Relaxed structures: Ni2MnSn

In Ni2MnSn, every Mn atom was replaced by Mg or Ag. Each began in the structure of Ni2MnSn, and the atoms and the lattice relaxed within its symmetry.

Ni2MnSn (Fm-3m), spin-polarized, relaxed in PBE (VASP):
{"group": "Fm-3m", "cell": {"a": 6.059}, "sites": [["Mn", "4a", 0, 0, 0], ["Ni", "8c", 0.25, 0.25, 0.25], ["Sn", "4b", 0, 0, 0.5]]}

Ni2MgSn (Fm-3m), relaxed in PBE (VASP):
{"group": "Fm-3m", "cell": {"a": 6.18}, "sites": [["Mg", "4a", 0, 0, 0], ["Ni", "8c", 0.25, 0.25, 0.25], ["Sn", "4b", 0, 0, 0.5]]}

Ni2MgSn (Fm-3m), relaxed in WC (Quantum ESPRESSO):
{"group": "Fm-3m", "cell": {"a": 6.11}, "sites": [["Mg", "4a", 0, 0, 0], ["Ni", "8c", 0.25, 0.25, 0.25], ["Sn", "4b", 0, 0, 0.5]]}

Ni2AgSn (Fm-3m), relaxed in WC (Quantum ESPRESSO):
{"group": "Fm-3m", "cell": {"a": 6.104}, "sites": [["Ag", "4a", 0, 0, 0], ["Ni", "8c", 0.25, 0.25, 0.25], ["Sn", "4b", 0, 0, 0.5]]}

Ni2AgSn (Fm-3m), held on the lattice of Ni2MnSn, spin-polarized, relaxed in PBE (VASP):
{"group": "Fm-3m", "cell": {"a": 6.059}, "sites": [["Ag", "4a", 0, 0, 0], ["Ni", "8c", 0.25, 0.25, 0.25], ["Sn", "4b", 0, 0, 0.5]]}

Ni2AgSn (Fm-3m), held on the lattice of Ni2MnSn, spin-polarized, relaxed in WC (Quantum ESPRESSO):
{"group": "Fm-3m", "cell": {"a": 5.982}, "sites": [["Ag", "4a", 0, 0, 0], ["Ni", "8c", 0.25, 0.25, 0.25], ["Sn", "4b", 0, 0, 0.5]]}
